Crystal record: FeNbS4 (P2/m)

The starting structure is that of VSe2 (P-3m1), with Se replaced by S and V replaced by equal parts of Fe and Nb in one ordered arrangement.

Method
VASP relaxed the cell in rev-vdW-DF2, with PBE PAW potentials (S, Fe, Nb_sv), a 450 eV cutoff, Gaussian smearing of 0.1 eV. That geometry also served for r2SCAN (VASP).

Computing times, on virtual CPUs of a shared server
Method | k-points | One run
rev-vdW-DF2 (VASP) | 7×12×7 | 2.4 min on 12 CPUs
r2SCAN (VASP) | 7×12×7 | 6.3 min on 12 CPUs
One run is the wall time to compute the 6-atom cell from scratch, at fixed geometry with those k-points, plus any analysis of its bands, orbitals and charges, which differs between methods.

A machine-learned potential finds that this structure, once disturbed, distorts and gains at least 44 meV per atom. The density of states is a broadened average over interpolated bands, and can be 20% or more from the value at the Fermi level itself. The formation energy's elemental references include the S8 molecule. The spins were started parallel, and another order may lie lower.

Structure
{"space_group": "P2/m (No. 10)", "abc_angstrom": [5.496, 3.323, 5.739], "angles": [90, 91.38, 90], "sites": [["S", "2m", 0.6858, 0, 0.265], ["S", "2n", 0.1462, 0.5, 0.2424], ["Fe", "1a", 0, 0, 0], ["Nb", "1e", 0.5, 0.5, 0]]}

Properties
Formation energy (eV/atom): rev-vdW-DF2 gives −0.814
Spin moment per atom (μB): rev-vdW-DF2 gives 0.16, r2SCAN gives 0.18
Volume per atom (Å³): rev-vdW-DF2 gives 17.47
Density of states at E_F (states/eV per atom): rev-vdW-DF2 gives 0.55, r2SCAN gives 0.39

It has no band gap in rev-vdW-DF2, and the states at the Fermi level are mainly Fe d and S p. LDA in the program GPAW has no result, as it didn't converge within the allowed steps.